Crystal record: Sc6Ir3CuAg2 (Immm)

Sc6Ir3CuAg2 was modelled from Sc2IrCu (Fm-3m) by replacing 66.7% of the Cu by Ag in an ordered pattern.

Method
We optimised the atoms and lattice with plane-wave r2SCAN, keeping the symmetry. For comparison we relaxed it with the hybrid HSE06, PBEsol and the machine-learned potential PET-OMat-S.

Computing times, on virtual CPUs of a shared AMD EPYC server
Method | k-points | One run
r2SCAN | 8×8×8 | 2.1 min on 2 CPUs
PBEsol | 8×8×8 | 2.1 min on 1 CPU
HSE06 | 8×8×8 | 1.8 min on 16 CPUs
PET-OMat-S | n/a | under 1 s on 1 CPU
One run is the wall time to compute the 12-atom cell from scratch, at fixed geometry with those k-points, plus any analysis of its bands, orbitals and charges, which differs between methods.

HSE06 tends to make a metal's bands too wide and its moments too large, so a GGA is often nearer to measurement. The density of states is a broadened average over interpolated bands, and can be 20% or more from the value at the Fermi level itself.

Properties
Formation energy (eV/atom): r2SCAN gives −0.734, HSE06 gives −0.765, PBEsol gives −0.667, PET-OMat-S gives −0.681
Volume per atom (Å³): r2SCAN gives 17.55, HSE06 gives 17.62, PBEsol gives 17.14, PET-OMat-S gives 17.86
Bulk modulus (GPa): PBEsol gives 136, PET-OMat-S gives 120
Density of states within 0.4 eV of E_F (states/eV per atom): r2SCAN gives 0.56, HSE06 gives 0.47, PBEsol gives 0.61
Shear modulus (GPa): PBEsol gives 42, PET-OMat-S gives 43
Debye temperature from elasticity (K): PBEsol gives 280, PET-OMat-S gives 283

It has no band gap in r2SCAN. It has none in HSE06 either.

Stability
At 0 K, r2SCAN finds no imaginary vibration at the zone centre.

Structure
The crystal is orthorhombic (Immm). Its primitive cell in POSCAR format:
Sc6Ir3CuAg2
1.0
-2.3169 -3.2765 2.3169
4.6258 0 4.6258
-6.9448 3.274 2.319
Sc Ag Cu Ir
6 2 1 3
Direct
0.4965 0.2497 0.0069
0.8333 0.9238 0.3333
0.1701 0.5761 0.6597
0.4965 0.7572 0.0069
0.8333 0.4095 0.3333
0.1701 0.0836 0.6597
0.001 0.499 0.9981
0.6657 0.8343 0.6686
0.3333 0.1667 0.3333
0.9996 0.0004 0.0007
0.3333 0.6667 0.3333
0.667 0.333 0.6659